In4Al2P3Sb3 (P3m1)

In4Al2P3Sb3 was built from In4Al2As3Sb3 (P3m1; itself made from InSb by substitution) by replacing As by P.

Method
The geometry is from PBEsol (VASP, 520 eV cutoff) under symmetry constraints. Single-point runs followed with the hybrid HSE06 (VASP) and LAK (VASP). Values from the machine-learned potential PET-OMat-S follow a separate relaxation.

Computing times, on virtual CPUs of a shared server
Method | k-points | One run
PBEsol (VASP) | 7×7×1 | 2.4 min on 1 CPU
LAK (VASP) | 7×7×1 | 23 min on 1 CPU
HSE06 (VASP) | 4×4×1 | 5.2 min on 6 CPUs
PET-OMat-S | n/a | under 1 s on 1 CPU
One run is the wall time to compute the 12-atom cell from scratch, at fixed geometry with those k-points, plus any analysis of its bands, orbitals and charges, which differs between methods.

The formation energy's elemental references include orthorhombic P.

Structure
Trigonal, P3m1 (No. 156), with a = 4.299 Å, c = 21.061 Å
Al 1b (1/3, 2/3, 0.3282), 1c (2/3, 1/3, 0.6858)
P 1a (0, 0, 0.1138), 1c (2/3, 1/3, 0.7978), 1b (1/3, 2/3, 0.9558)
In 1a (0, 0, 0.9925), 1c (2/3, 1/3, 0.1505), 1a (0, 0, 0.5095), 1b (1/3, 2/3, 0.8348)
Sb 1c (2/3, 1/3, 0.2849), 1b (1/3, 2/3, 0.4544), 1a (0, 0, 0.6420)

Properties
Property | Method and value
Band gap (eV) | PBEsol gives 0.00, HSE06 gives 0.28, LAK gives 0.22
Formation energy (eV/atom) | PBEsol gives −0.137, PET-OMat-S gives −0.172
Volume per atom (Å³) | PBEsol gives 28.10, PET-OMat-S gives 29.20
Bulk modulus (GPa) | PET-OMat-S gives 49

It has no band gap in PBEsol.

Stability
At 0 K, PET-OMat-S finds no imaginary vibration in a supercell of 48 atoms.